Relaxed structures: GaAlAs2

In GaAlAs2, every As atom was replaced by N, P or Sb. Each began in the structure of GaAlAs2, and the atoms and the lattice relaxed within its symmetry.

GaAlN2 (Pmn21), relaxed in PBEsol (VASP):
{"group": "Pmn2_1", "cell": {"a": 3.137, "b": 6.272, "c": 4.436}, "sites": [["Al", "2a", 0, 0.1223, 0.0006], ["Ga", "2a", 0, 0.6277, 0.9996], ["N", "2a", 0, 0.3695, 0.7576], ["N", "2a", 0, 0.8812, 0.7422]]}

GaAlN2 (Pmn21), relaxed in r2SCAN (VASP):
{"group": "Pmn2_1", "cell": {"a": 3.137, "b": 6.276, "c": 4.434}, "sites": [["Al", "2a", 0, 0.1219, 0.0006], ["Ga", "2a", 0, 0.6278, 0.9993], ["N", "2a", 0, 0.3685, 0.7588], ["N", "2a", 0, 0.8821, 0.7413]]}

GaAlP2 (Pmn21), relaxed in r2SCAN (VASP):
{"group": "Pmn2_1", "cell": {"a": 3.867, "b": 7.732, "c": 5.454}, "sites": [["Al", "2a", 0, 0.1252, 0.0004], ["Ga", "2a", 0, 0.6243, 0.9998], ["P", "2a", 0, 0.3749, 0.7497], ["P", "2a", 0, 0.8748, 0.7501]]}

GaAlSb2 (Pmn21), relaxed in PBEsol (VASP):
{"group": "Pmn2_1", "cell": {"a": 4.349, "b": 8.7, "c": 6.124}, "sites": [["Al", "2a", 0, 0.1258, 0.0004], ["Ga", "2a", 0, 0.6233, 0.9997], ["Sb", "2a", 0, 0.3761, 0.7478], ["Sb", "2a", 0, 0.8733, 0.7522]]}

GaAlSb2 (Pmn21), relaxed in r2SCAN (VASP):
{"group": "Pmn2_1", "cell": {"a": 4.362, "b": 8.722, "c": 6.145}, "sites": [["Al", "2a", 0, 0.1259, 0.0004], ["Ga", "2a", 0, 0.624, 0.9997], ["Sb", "2a", 0, 0.3761, 0.7483], ["Sb", "2a", 0, 0.874, 0.7515]]}

GaAlP2 (Pmn21), held on the lattice of GaAlAs2, relaxed in PBE (Quantum ESPRESSO):
{"group": "Pmn2_1", "cell": {"a": 4.064, "b": 8.126, "c": 5.731}, "sites": [["Al", "2a", 0, 0.1244, 0.0002], ["Ga", "2a", 0, 0.6251, 0], ["P", "2a", 0, 0.3738, 0.7514], ["P", "2a", 0, 0.8761, 0.7484]]}

GaAlP2 (Pmn21), held on the lattice of GaAlAs2, relaxed in PBEsol (VASP):
{"group": "Pmn2_1", "cell": {"a": 4.016, "b": 8.031, "c": 5.661}, "sites": [["Al", "2a", 0, 0.1252, 0.0005], ["Ga", "2a", 0, 0.6242, 0.9997], ["P", "2a", 0, 0.3751, 0.7496], ["P", "2a", 0, 0.8748, 0.7502]]}

GaAlP2 (Pmn21), held on the lattice of GaAlAs2, relaxed in r2SCAN (VASP):
{"group": "Pmn2_1", "cell": {"a": 4.013, "b": 8.024, "c": 5.672}, "sites": [["Al", "2a", 0, 0.125, 0.0005], ["Ga", "2a", 0, 0.6246, 0.9997], ["P", "2a", 0, 0.3746, 0.7503], ["P", "2a", 0, 0.8755, 0.7495]]}
